Relaxed structures: Ti3Rh6Fe2Co

In Ti3Rh6Fe2Co, every Co atom was replaced by Mn, Ni or Ir. Each began in the structure of Ti3Rh6Fe2Co, and the atoms and the lattice relaxed within its symmetry.

Ti3Rh6Fe2Co (C2/m), spin-polarized, relaxed in r2SCAN (doubtful):
{"group": "C2/m", "cell": {"a": 8.847, "b": 5.717, "c": 6.637, "beta": 99.61}, "sites": [["Co", "2b", 0, 0.5, 0], ["Fe", "4i", 0.1547, 0, 0.6691], ["Rh", "4e", 0.25, 0.25, 0], ["Rh", "8j", 0.0982, 0.251, 0.343], ["Ti", "2a", 0, 0, 0], ["Ti", "4i", 0.1518, 0.5, 0.6809]]}

Ti3Rh6MnFe2 (C2/m), spin-polarized, not the ground state, relaxed in r2SCAN (doubtful):
{"group": "C2/m", "cell": {"a": 8.83, "b": 5.812, "c": 6.704, "beta": 101.74}, "sites": [["Fe", "4i", 0.1774, 0, 0.6638], ["Mn", "2b", 0, 0.5, 0], ["Rh", "4e", 0.25, 0.25, 0], ["Rh", "8j", 0.0725, 0.2474, 0.3289], ["Ti", "2a", 0, 0, 0], ["Ti", "4i", 0.1747, 0.5, 0.6597]]}

Ti3Rh6Fe2Ni (C2/m), spin-polarized, relaxed in r2SCAN (doubtful):
{"group": "C2/m", "cell": {"a": 8.86, "b": 5.682, "c": 6.613, "beta": 99.23}, "sites": [["Fe", "4i", 0.1545, 0, 0.6669], ["Ni", "2b", 0, 0.5, 0], ["Rh", "4e", 0.25, 0.25, 0], ["Rh", "8j", 0.0988, 0.2508, 0.3431], ["Ti", "2a", 0, 0, 0], ["Ti", "4i", 0.148, 0.5, 0.6858]]}

Ti3Rh6Fe2Ir (C2/m), spin-polarized, relaxed in r2SCAN (doubtful):
{"group": "C2/m", "cell": {"a": 9.068, "b": 5.631, "c": 6.638, "beta": 97.62}, "sites": [["Fe", "4i", 0.1499, 0, 0.6682], ["Ir", "2b", 0, 0.5, 0], ["Rh", "4e", 0.25, 0.25, 0], ["Rh", "8j", 0.1045, 0.2502, 0.3474], ["Ti", "2a", 0, 0, 0], ["Ti", "4i", 0.1452, 0.5, 0.6848]]}
